Magnetic moments of ZrFeC4 (I4/mmm)

The starting structure is that of TbNiB4 (I4/mmm), with Ni replaced by Fe, Tb replaced by Zr, and B replaced by C.

VASP relaxed the atoms and the lattice in PBE, with PBE PAW potentials (C, Fe_pv, Zr_sv), a 520 eV cutoff, Gaussian smearing of 0.1 eV and 5×5×5 k-points along the computed cell's own vectors. The spins are collinear and spin–orbit coupling is left out, so no moment has an orbital part. An atom's moment is the part within a sphere round it, so the atoms' moments needn't add up to the cell's. In a test, such moments on V to Ni lay typically 0.2 to 0.4 μB from measured ordered moments. In a test, a search of spin orders like the one below ended with antiparallel spins for three in four known antiferromagnets, and with parallel ones for seven in eight ferromagnets.

Computing times, on virtual CPUs of a shared Intel Xeon server
Method | k-points | Work | Runs | Total CPU time
PBE (VASP) | 5×5×5 | 1 cell of 24 atoms, relaxed | 5 | 2.4 h
A total includes any relaxation, mostly from another method's geometry, and further runs for band edges, spin states, other properties or references, whose cells and meshes can differ.

A machine-learned potential finds that the relaxed structure, once disturbed, distorts and gains about 308 meV per atom or more. The PBE formation energy is against the pure elements, each relaxed by the same method, and has no fitted corrections. In a test on known compounds, such values lay typically 0.05 eV per atom from measured enthalpies, and over 0.18 in one case of ten.

Net spin moment of the 24-atom cell: PBE gives 2.37 μB
Formation energy: PBE gives 0.718 eV/atom
Volume: PBE gives 8.97 Å³ per atom

In PBE the state given has parallel spins, and no gap or one of under 0.1 eV. Its spins started with sizes of 3 μB on Fe. The crystal was first relaxed from a start with parallel spins, and two other patterns of signs were then tried at that geometry. The first state is the one given. The nearest other had antiparallel spins that cancel, and lay 21 meV per atom of Fe above it. An order that wasn't tried may lie lower. The relaxation kept the symmetry of the atoms and their starting spins. Any distortions of under 0.02 Å were then averaged out.

As the formation energy is positive, the crystal is unstable against its elements in this method.

The crystal is tetragonal, I4/mmm (No. 139), with a = 7.117 Å, c = 8.497 Å. These and the sites are of the conventional cell, and the computed one has 24 atoms.

Element | Site | Position | Spin moment in PBE (μB)
C | 16l | 0.0980, 0.2481, 0 | 0.00
C | 16m | 0.2022, 0.2022, 0.3095 | 0.00
Fe | 8j | 0.2432, 1/2, 0 | 0.60
Zr | 4e | 0, 0, 0.2247 | 0.04
Zr | 4d | 0, 1/2, 1/4 | 0.00